Relaxed structures: Ga3PAs2

One point defect at a time was put into Ga3PAs2: Ga vacancy (site 6 of 6); As vacancy (site 1 of 4); As interstitial. The perfect cell has 36 atoms. Its lattice was held, and the atoms relaxed.

Ga3PAs2 (P3m1), relaxed in PBE (VASP):
{"group": "P3m1", "cell": {"a": 3.993, "c": 19.755}, "sites": [["As", "1b", "1/3", "2/3", 0.3738], ["As", "1b", "1/3", "2/3", 0.7135], ["As", "1c", "2/3", "1/3", 0.2041], ["As", "1c", "2/3", "1/3", 0.5437], ["Ga", "1b", "1/3", "2/3", 0.1601], ["Ga", "1b", "1/3", "2/3", 0.5], ["Ga", "1b", "1/3", "2/3", 0.8398], ["Ga", "1c", "2/3", "1/3", 0.3301], ["Ga", "1c", "2/3", "1/3", 0.6698], ["Ga", "1c", "2/3", "1/3", 0], ["P", "1b", "1/3", "2/3", 0.0388], ["P", "1c", "2/3", "1/3", 0.8784]]}

A neutral Ga vacancy (site 6 of 6) in Ga3PAs2 (P3m1), 36-atom cell, spin-polarized, relaxed in PBE (VASP):
{"group": "P31m", "cell": {"a": 6.916, "c": 19.755}, "sites": [["As", "1a", 0, 0, 0.2861], ["As", "1a", 0, 0, 0.6257], ["As", "2b", "1/3", "2/3", 0.2854], ["As", "2b", "1/3", "2/3", 0.6299], ["As", "3c", 0, 0.6651, 0.457], ["As", "3c", 0, 0.7077, 0.8006], ["Ga", "1a", 0, 0, 0.1582], ["Ga", "1a", 0, 0, 0.5004], ["Ga", "2b", "1/3", "2/3", 0.1574], ["Ga", "2b", "1/3", "2/3", 0.5032], ["Ga", "2b", "1/3", "2/3", 0.8369], ["Ga", "3c", 0, 0.6661, 0.33], ["Ga", "3c", 0, 0.6704, 0.6754], ["Ga", "3c", 0, 0.6735, 0.9958], ["P", "1a", 0, 0, 0.9539], ["P", "2b", "1/3", "2/3", 0.9594], ["P", "3c", 0, 0.6676, 0.1197]]}

A neutral As vacancy (site 1 of 4) in Ga3PAs2 (P3m1), 36-atom cell, spin-polarized, relaxed in PBE (VASP):
{"group": "P31m", "cell": {"a": 6.916, "c": 19.755}, "sites": [["As", "1a", 0, 0, 0.629], ["As", "2b", "1/3", "2/3", 0.2914], ["As", "2b", "1/3", "2/3", 0.6232], ["As", "3c", 0, 0.6648, 0.7963], ["As", "3c", 0, 0.6747, 0.4533], ["Ga", "1a", 0, 0, 0.1515], ["Ga", "1a", 0, 0, 0.5037], ["Ga", "1a", 0, 0, 0.8393], ["Ga", "2b", "1/3", "2/3", 0.1672], ["Ga", "2b", "1/3", "2/3", 0.4947], ["Ga", "2b", "1/3", "2/3", 0.841], ["Ga", "3c", 0, 0.6632, 0.6689], ["Ga", "3c", 0, 0.6679, 0.0018], ["Ga", "3c", 0, 0.7199, 0.3249], ["P", "1a", 0, 0, 0.9619], ["P", "2b", "1/3", "2/3", 0.9634], ["P", "3c", 0, 0.6638, 0.1248]]}

A neutral As interstitial in Ga3PAs2 (P3m1), 36-atom cell, relaxed in PBE (VASP):
37
Lattice="0 6.9158 0 -5.9893 -3.4579 0 0 0 19.7548" pbc="T T T"
Ga -5.913 -1.138 0.006
Ga -1.941 5.74 0.007
P -5.899 -1.138 2.403
P -3.969 2.324 2.359
P -1.936 5.728 2.403
Ga -1.965 1.168 3.012
Ga -5.923 1.161 3.197
Ga -3.938 4.598 3.197
As -3.117 0.378 5.254
As -1.86 2.554 5.253
As -4.126 -2.36 5.72
As -5.985 1.34 5.72
Ga -5.914 -0.987 6.659
Ga -3.988 2.33 6.708
Ga -2.078 5.661 6.661
As -5.918 -1.155 9.11
As -3.909 2.288 9.143
As -1.931 5.75 9.111
Ga -5.927 1.139 9.971
Ga -1.911 1.135 9.962
Ga -3.923 4.611 9.971
As -1.934 1.15 12.433
As -5.929 1.153 12.444
As -3.935 4.606 12.444
Ga -5.933 -1.155 13.292
Ga -3.928 2.3 13.294
Ga -1.938 5.764 13.291
As -5.933 -1.158 15.758
As -3.925 2.299 15.762
As -1.935 5.767 15.758
Ga -5.929 1.149 16.604
Ga -1.932 1.149 16.64
Ga -3.931 4.61 16.604
P -5.935 1.153 18.98
P -1.936 1.151 19.025
P -3.937 4.613 18.98
Ga -3.954 2.316 19.734
